Relaxed structures: Pd3P

In Pd3P, every P atom was replaced by As or Sb. Each began in the structure of Pd3P, and the atoms and the lattice relaxed within its symmetry.

Pd3As (I-4), relaxed in LDA (VASP):
{"group": "I-4", "cell": {"a": 9.895, "c": 4.782}, "sites": [["As", "8g", 0.0448, 0.2826, 0.5225], ["Pd", "8g", 0.0322, 0.3652, 0.0236], ["Pd", "8g", 0.075, 0.888, 0.238], ["Pd", "8g", 0.173, 0.7796, 0.7576]]}

Pd3Sb (I-4), relaxed in LDA (VASP):
{"group": "I-4", "cell": {"a": 10.159, "c": 5.036}, "sites": [["Pd", "8g", 0.0304, 0.3645, 0.0321], ["Pd", "8g", 0.0689, 0.8882, 0.2172], ["Pd", "8g", 0.178, 0.7802, 0.7771], ["Sb", "8g", 0.041, 0.2797, 0.5327]]}

Pd3As (I-4), held on the lattice of Pd3P, relaxed in LDA (VASP):
{"group": "I-4", "cell": {"a": 9.679, "c": 4.682}, "sites": [["As", "8g", 0.0436, 0.2833, 0.5231], ["Pd", "8g", 0.0312, 0.3647, 0.0229], ["Pd", "8g", 0.0751, 0.8884, 0.2367], ["Pd", "8g", 0.1747, 0.78, 0.7589]]}
